Computed properties of Mn4Zn3Pd (Im-3m)

This crystal was built from MnZn (Pm-3m) by replacing 25% of the Zn by Pd in an ordered pattern.

Method
GPAW relaxed the cell in LDA, with GPAW's LDA PAW data sets, plane waves to 600 eV, Gaussian smearing of 0.1 eV. That geometry also served for r2SCAN (VASP) and AM05 (VASP). A copy was also relaxed with the machine-learned potential MACE-MPA-0.

Computing times, on virtual CPUs of a shared server
Method | k-points | One run
LDA (GPAW) | 5×5×5 | 7 min on 8 CPUs
AM05 (VASP) | 5×5×5 | not given
r2SCAN (VASP) | 5×5×5 | not given
MACE-MPA-0 | n/a | under 1 s on 1 CPU
One run is the wall time to compute the 16-atom cell from scratch, at fixed geometry with those k-points, plus any analysis of its bands, orbitals and charges, which differs between methods.

The density of states is a broadened average over interpolated bands, and can be 20% or more from the value at the Fermi level itself. The formation energy's elemental references include antiferromagnetic fcc Mn. Bulk Mn4Zn3Pd was computed with one antiparallel order, which can lower its symmetry. At its relaxed geometry under LDA, the parallel order ends about 30 meV per magnetic atom higher, and no other order was tried.

Structure
{"space_group": "Im-3m (No. 229)", "abc_angstrom": [5.873, 5.873, 5.873], "angles": [90, 90, 90], "sites": [["Mn", "8c", 0.25, 0.25, 0.25], ["Pd", "2a", 0, 0, 0], ["Zn", "6b", 0, 0, 0.5]]}

Properties
Formation energy (eV/atom): LDA gives 0.215, MACE-MPA-0 gives −0.016
Volume per atom (Å³): LDA gives 12.66, MACE-MPA-0 gives 14.30
Bulk modulus (GPa): MACE-MPA-0 gives 114
Density of states within 0.4 eV of E_F (states/eV per atom): LDA gives 0.78, r2SCAN gives 0.46, AM05 gives 0.70

It has no band gap in LDA, and the states at the Fermi level are mainly Mn d.

Stability
At 0 K, MACE-MPA-0 finds no imaginary vibration at the zone centre. In LDA it is unstable against its elements.